Computed properties of MgAgSn (F-43m)

This crystal was derived from MgCuSn (F-43m) by replacing Cu by Ag.

VASP relaxed the cell in PBEsol, with PBE PAW potentials (Mg, Ag, Sn_d), a 500 eV cutoff, Gaussian smearing of 0.1 eV. A copy was also relaxed with the machine-learned potential PET-OMAD-S.

Computing times, on virtual CPUs of a shared Intel Xeon server
Method | k-points | One run
PBEsol (VASP) | 10×10×10 | 22 s on 1 CPU
TPSS (VASP) | 10×10×10 | 3.1 min on 1 CPU
PET-OMAD-S | n/a | under 1 s on 1 CPU
One run is the wall time to compute the 3-atom cell from scratch, at fixed geometry with those k-points, plus any analysis of its bands, orbitals and charges, which differs between methods.

The thermal expansion is from quasi-harmonic theory to first order, for the perfect crystal. Against 85 measured crystals, PBEsol's mean coefficient was typically 8% off in insulators and 12% in metals, mostly too low, and one time in ten a quarter off or more. The phonons were computed in supercells, with k-meshes of their own and a smearing of 0.3 eV. The learned potential's expansion is only a rough guide: typically 10% off PBEsol's, and at times a third or more. A metal's electrons add a small part, which the learned potential leaves out. The heat capacity is that of harmonic phonons and any free electrons at the static lattice, with the work of expansion. Against 97 measured crystals, PBEsol's heat capacity was typically 1.5% off, and one time in ten 5% or more.

data_MgAgSn
_symmetry_space_group_name_H-M 'F-43m'
_symmetry_Int_Tables_number 216
_cell_length_a 6.442
_cell_length_b 6.442
_cell_length_c 6.442
_cell_angle_alpha 90
_cell_angle_beta 90
_cell_angle_gamma 90
loop_
_atom_site_label
_atom_site_fract_x
_atom_site_fract_y
_atom_site_fract_z
Mg1 0.25 0.25 0.75
Ag1 0 0 0
Sn1 0.25 0.25 0.25

Formation energy (eV/atom): PBEsol gives −0.202, PET-OMAD-S gives −0.196
Volume per atom (Å³): PBEsol gives 22.27, PET-OMAD-S gives 22.30
Mean linear thermal expansion coefficient at 300 K (10⁻⁶/K): PBEsol gives 16.3, PET-OMAD-S gives 14.4
Heat capacity at constant pressure at 300 K (J/(K·mol of atoms)): PBEsol gives 24.8, PET-OMAD-S gives 24.5

It has no band gap in PBEsol, and the states at the Fermi level are mainly Sn p and Ag p.

At 0 K, PBEsol finds no imaginary vibration at the zone centre.